Relaxed structures: In4Ga2PAs5

In In4Ga2PAs5, one In atom in 12 (next to 3 As and 1 P) was replaced by Ti, Sn or Pb. All runs used one cell of 36 atoms, in which the atoms and the lattice relaxed.

In4Ga2PAs5 (C2), relaxed in r2SCAN:
{"group": "C2", "cell": {"a": 5.91, "b": 17.866, "c": 5.913, "beta": 90.15}, "sites": [["As", "2a", 0, 0.6757, 0], ["As", "2a", 0, 0.9998, 0], ["As", "2b", 0, 0.1767, 0.5], ["As", "2b", 0, 0.4984, 0.5], ["As", "2b", 0, 0.8249, 0.5], ["Ga", "4c", 0.2448, 0.2518, 0.2441], ["In", "4c", 0.2462, 0.4108, 0.7555], ["In", "4c", 0.2496, 0.5872, 0.2531], ["P", "2a", 0, 0.3248, 0]]}

In4Ga2PAs5 (C2), relaxed in r2SCAN+rVV10:
{"group": "C2", "cell": {"a": 5.885, "b": 17.797, "c": 5.889, "beta": 90.15}, "sites": [["As", "2a", 0, 0.6758, 0], ["As", "2a", 0, 0.9999, 0], ["As", "2b", 0, 0.1768, 0.5], ["As", "2b", 0, 0.4984, 0.5], ["As", "2b", 0, 0.8248, 0.5], ["Ga", "4c", 0.2448, 0.2518, 0.2441], ["In", "4c", 0.2463, 0.4108, 0.7556], ["In", "4c", 0.2496, 0.5873, 0.2532], ["P", "2a", 0, 0.3247, 0]]}

Ti substituting for In (next to 3 As and 1 P) in In4Ga2PAs5 (C2), 1 in 12, spin-polarized, relaxed in r2SCAN:
36
Lattice="-5.8939 -0.0023 -5.8966 -2.9308 -8.9597 5.8771 -2.9266 8.9601 5.8797" pbc="T T T"
As -3.044 0.046 -2.861
In -7.357 -1.567 -1.505
Ga -7.381 4.441 -1.46
Ti -4.373 1.62 -1.427
As -5.794 0.02 -0.108
P -5.89 -5.824 -0.006
P -8.816 3.132 -0.023
As -5.885 5.815 -0.011
Ga -7.335 -4.52 1.429
In -7.317 1.593 1.375
In -1.495 1.601 1.433
Ga -4.367 4.456 1.425
In -4.408 -1.564 1.467
In -7.352 7.396 1.477
As -2.939 -5.827 2.938
As -5.877 -3.161 2.923
As -8.781 0.039 2.893
As -2.946 0.026 2.942
As -5.869 3.137 2.925
As -8.819 5.781 2.926
As -2.928 5.803 2.936
As -8.771 -5.874 2.973
Ga -4.431 -4.505 4.44
In -7.345 -1.56 4.38
In -10.244 1.594 4.41
Ga -7.373 4.437 4.435
In -4.413 7.397 4.385
In -4.395 1.596 4.451
P -5.905 -5.834 5.832
As -2.932 -3.142 5.884
As -5.904 0.014 5.902
As -5.865 5.797 5.873
Ga -4.362 4.435 7.311
In -4.393 -1.547 7.365
In -7.41 1.592 7.359
As -5.854 0.005 11.745

Ti substituting for In (next to 3 As and 1 P) in In4Ga2PAs5 (C2), 1 in 12, spin-polarized, relaxed in PBEsol:
36
Lattice="-5.8867 -0.0016 -5.8857 -2.927 -8.9076 5.8669 -2.9238 8.9077 5.8686" pbc="T T T"
As -3.044 0.078 -2.846
In -7.352 -1.56 -1.5
Ti -4.37 1.601 -1.424
Ga -7.375 4.41 -1.447
As -5.782 0.048 -0.117
P -5.882 -5.792 -0.008
As -8.817 -3.137 -0.004
As -5.877 5.785 -0.011
Ga -7.317 -4.503 1.431
In -7.316 1.593 1.377
In -1.493 1.601 1.427
Ga -4.368 4.417 1.411
In -4.398 -1.547 1.466
In -7.343 7.357 1.479
As -2.93 -5.791 2.931
As -5.871 -3.14 2.916
As -8.773 0.039 2.887
As -2.94 0.03 2.941
As -5.863 3.12 2.923
As -8.805 5.752 2.924
As -2.926 5.756 2.922
As -8.743 -5.861 2.992
Ga -4.428 -4.485 4.425
In -7.337 -1.549 4.37
In -10.231 1.585 4.403
In -4.393 1.587 4.446
Ga -7.366 4.412 4.431
In -4.406 7.352 4.372
P -5.915 -5.824 5.798
As -5.895 0.009 5.892
P -2.924 3.116 5.865
As -5.861 5.77 5.861
In -7.393 1.591 7.337
Ga -4.356 4.415 7.296
In -4.388 -1.542 7.355
As -5.846 0.003 11.724

Ti substituting for In (next to 3 As and 1 P) in In4Ga2PAs5 (C2), 1 in 12, spin-polarized, relaxed in r2SCAN+rVV10:
36
Lattice="-5.8686 -0.0024 -5.8719 -2.9175 -8.9289 5.8516 -2.9131 8.9292 5.8542" pbc="T T T"
As -3.035 0.044 -2.848
In -7.326 -1.562 -1.501
Ga -7.348 4.425 -1.455
Ti -4.354 1.616 -1.419
As -5.765 0.015 -0.111
P -5.865 -5.802 -0.006
P -8.776 3.121 -0.024
As -5.859 5.793 -0.012
Ga -7.305 -4.504 1.422
In -7.278 1.588 1.363
In -1.489 1.594 1.426
Ga -4.347 4.443 1.419
In -4.389 -1.562 1.463
In -7.32 7.368 1.469
As -2.927 -5.807 2.925
As -5.852 -3.154 2.911
As -8.738 0.042 2.878
As -2.935 0.026 2.93
As -5.842 3.129 2.911
As -8.78 5.759 2.912
As -2.913 5.784 2.923
As -8.733 -5.855 2.959
Ga -4.41 -4.489 4.421
In -7.313 -1.555 4.36
In -10.197 1.589 4.39
In -4.378 1.591 4.433
Ga -7.34 4.422 4.416
In -4.394 7.372 4.364
P -5.878 -5.812 5.807
As -5.837 5.775 5.847
As -2.92 -3.13 5.859
As -5.881 0.015 5.878
In -4.373 -1.538 7.334
In -7.381 1.587 7.33
Ga -4.342 4.418 7.28
As -5.827 0.005 11.693

Sn substituting for In (next to 3 As and 1 P) in In4Ga2PAs5 (C2), 1 in 12, relaxed in r2SCAN:
36
Lattice="-5.9574 -0.0078 -5.9584 -2.9571 -8.9488 5.9251 -2.9345 8.9419 5.9259" pbc="T T T"
In -7.44 -1.586 -1.54
Sn -4.442 1.592 -1.473
Ga -7.464 4.45 -1.449
P -5.939 -5.82 -0.033
As -5.942 -0.011 -0.018
As -5.93 5.801 -0.018
Ga -7.361 -4.503 1.41
In -7.44 1.617 1.431
In -1.501 1.557 1.445
Ga -4.431 4.441 1.438
In -4.418 -1.57 1.49
In -7.423 7.372 1.481
As -5.926 -8.929 2.947
As -8.912 -5.817 2.921
As -5.927 -3.16 2.937
As -8.881 0.013 2.922
As -8.885 5.764 2.936
As -2.948 5.768 2.945
As -2.956 -5.815 2.956
As -2.966 0.023 2.972
As -5.922 3.123 2.952
In -7.407 -1.565 4.408
In -10.334 1.588 4.436
In -4.415 7.363 4.436
Ga -4.466 -4.498 4.452
In -4.422 1.595 4.483
Ga -7.427 4.439 4.461
P -5.92 -5.83 5.912
As -2.953 -3.161 5.932
As -11.835 -0.014 5.879
As -5.925 -0.009 5.926
P -2.951 3.131 5.927
As -5.905 5.784 5.912
In -4.423 -1.564 7.425
In -7.406 1.617 7.36
Ga -4.387 4.443 7.371

Sn substituting for In (next to 3 As and 1 P) in In4Ga2PAs5 (C2), 1 in 12, relaxed in PBEsol:
36
Lattice="-5.9371 -0.0054 -5.9398 -2.948 -8.9141 5.911 -2.9281 8.9052 5.9075" pbc="T T T"
In -7.418 -1.581 -1.534
Sn -4.43 1.582 -1.468
Ga -7.442 4.431 -1.439
P -5.919 -5.798 -0.032
As -5.928 -0.013 -0.011
As -5.912 5.782 -0.016
Ga -7.334 -4.486 1.406
In -1.498 1.549 1.438
In -7.418 1.615 1.427
Ga -4.418 4.419 1.431
In -4.402 -1.562 1.49
In -7.402 7.345 1.479
As -5.9 -8.891 2.937
As -8.885 -5.788 2.915
As -2.945 -5.79 2.95
As -5.908 -3.146 2.931
As -8.852 0.016 2.915
As -5.903 3.113 2.947
As -8.858 5.741 2.929
As -2.937 5.742 2.934
As -2.957 0.027 2.968
Ga -4.456 -4.482 4.441
In -7.386 -1.559 4.396
In -10.301 1.583 4.425
In -4.402 7.33 4.42
In -4.413 1.588 4.475
Ga -7.407 4.419 4.451
P -5.902 -5.809 5.896
As -2.947 -3.15 5.918
As -11.798 -0.014 5.862
As -5.909 -0.011 5.912
P -2.945 3.116 5.91
As -5.888 5.761 5.896
In -7.383 1.615 7.337
Ga -4.374 4.423 7.348
In -4.41 -1.558 7.407

Sn substituting for In (next to 3 As and 1 P) in In4Ga2PAs5 (C2), 1 in 12, relaxed in r2SCAN+rVV10:
36
Lattice="-5.9339 -0.0081 -5.9347 -2.9448 -8.9123 5.9003 -2.9213 8.9051 5.9012" pbc="T T T"
In -7.41 -1.582 -1.534
Sn -4.425 1.586 -1.467
Ga -7.433 4.431 -1.444
P -5.915 -5.796 -0.034
As -5.919 -0.013 -0.019
As -5.905 5.776 -0.018
Ga -7.331 -4.485 1.403
In -7.408 1.611 1.423
In -1.494 1.551 1.438
Ga -4.413 4.422 1.431
In -4.399 -1.563 1.484
In -7.391 7.341 1.475
As -5.901 -8.893 2.934
As -8.877 -5.791 2.907
As -2.943 -5.79 2.943
As -5.903 -3.149 2.924
As -8.844 0.013 2.907
As -5.897 3.111 2.94
As -8.848 5.738 2.923
As -2.935 5.742 2.932
As -2.953 0.024 2.961
Ga -4.448 -4.48 4.433
In -7.377 -1.559 4.388
In -10.29 1.581 4.416
Ga -7.395 4.421 4.442
In -4.395 7.331 4.417
In -4.405 1.589 4.466
P -5.895 -5.805 5.886
As -2.941 -3.15 5.908
As -11.785 -0.016 5.852
As -5.901 -0.011 5.901
P -2.938 3.119 5.902
As -5.88 5.759 5.887
In -7.374 1.611 7.329
Ga -4.368 4.425 7.34
In -4.404 -1.558 7.395

Pb substituting for In (next to 3 As and 1 P) in In4Ga2PAs5 (C2), 1 in 12, relaxed in r2SCAN:
36
Lattice="-5.9455 -0.0046 -5.9515 -2.9621 -8.9828 5.9339 -2.9518 8.9818 5.9375" pbc="T T T"
In -7.434 -1.583 -1.542
Pb -4.44 1.616 -1.46
Ga -7.464 4.468 -1.461
P -5.938 -5.836 -0.015
P -8.899 3.14 -0.017
As -5.918 5.807 -0.023
As -5.996 -0.077 0.055
Ga -7.378 -4.502 1.409
In -1.504 1.565 1.449
In -4.441 -1.607 1.518
In -7.451 1.606 1.458
Ga -4.41 4.482 1.473
In -7.418 7.375 1.463
As -8.975 -5.77 2.866
As -8.894 5.794 2.949
As -2.968 -5.838 2.967
As -5.94 -3.19 2.976
As -8.904 0.027 2.967
As -2.972 0.022 2.96
As -5.922 3.144 2.96
As -2.958 5.833 2.983
In -7.412 -1.563 4.426
Ga -4.46 -4.511 4.492
In -10.359 1.603 4.474
In -4.415 1.603 4.478
Ga -7.438 4.454 4.475
In -4.439 7.41 4.452
As -2.955 -3.135 5.924
As -11.854 -0.005 5.918
As -5.915 0.003 5.923
As -5.923 5.814 5.933
P -5.85 -5.765 6.015
In -4.434 -1.559 7.439
In -7.413 1.609 7.366
Ga -4.405 4.451 7.383
As -8.843 -0.042 8.825

Pb substituting for In (next to 3 As and 1 P) in In4Ga2PAs5 (C2), 1 in 12, relaxed in PBEsol:
36
Lattice="-5.9426 -0.0061 -5.9475 -2.9523 -8.9367 5.9191 -2.932 8.9289 5.9174" pbc="T T T"
In -7.429 -1.583 -1.548
Pb -4.443 1.589 -1.473
Ga -7.458 4.447 -1.45
P -5.926 -5.811 -0.03
As -5.981 -0.067 0.038
As -5.908 5.783 -0.031
Ga -7.348 -4.487 1.399
In -7.436 1.614 1.442
In -1.5 1.554 1.439
Ga -4.41 4.445 1.449
In -4.416 -1.591 1.506
In -7.402 7.34 1.466
As -8.945 -5.755 2.869
As -8.874 0.02 2.935
As -5.908 3.122 2.948
As -8.868 5.754 2.933
As -2.954 -5.806 2.959
As -5.92 -3.168 2.955
As -2.964 0.026 2.959
As -2.941 5.778 2.951
In -7.393 -1.556 4.404
In -10.321 1.589 4.443
In -4.406 7.355 4.437
Ga -4.45 -4.49 4.465
In -4.409 1.595 4.472
Ga -7.415 4.428 4.457
As -2.947 -3.139 5.92
As -11.81 -0.015 5.884
As -5.903 -0.007 5.909
P -2.945 3.123 5.914
As -5.896 5.775 5.905
P -5.861 -5.773 5.956
In -7.383 1.614 7.339
In -4.415 -1.555 7.419
Ga -4.381 4.428 7.36
As -8.801 -0.036 8.809

Pb substituting for In (next to 3 As and 1 P) in In4Ga2PAs5 (C2), 1 in 12, relaxed in r2SCAN+rVV10:
36
Lattice="-5.9196 -0.0046 -5.9266 -2.949 -8.9451 5.9089 -2.9398 8.9451 5.9135" pbc="T T T"
In -7.4 -1.574 -1.538
Pb -4.422 1.617 -1.453
Ga -7.433 4.449 -1.454
P -5.911 -5.81 -0.015
P -8.86 3.128 -0.016
As -5.892 5.781 -0.022
As -5.967 -0.075 0.054
Ga -7.346 -4.483 1.402
In -1.498 1.553 1.443
In -4.422 -1.602 1.513
In -7.417 1.6 1.452
Ga -4.391 4.463 1.468
In -7.387 7.342 1.458
As -8.939 -5.743 2.851
As -2.961 0.022 2.949
As -5.897 3.133 2.949
As -8.856 5.768 2.937
As -2.956 -5.812 2.954
As -5.915 -3.179 2.965
As -8.866 0.028 2.954
As -2.947 5.81 2.972
In -7.381 -1.555 4.408
In -4.424 7.382 4.434
Ga -4.44 -4.492 4.474
In -10.314 1.598 4.456
In -4.397 1.598 4.461
Ga -7.406 4.436 4.457
As -2.941 -3.121 5.899
As -11.802 -0.006 5.893
As -5.889 0.003 5.9
As -5.898 5.789 5.909
P -5.822 -5.739 5.993
In -7.381 1.603 7.336
In -4.414 -1.554 7.409
Ga -4.387 4.432 7.353
As -8.809 -0.038 8.789
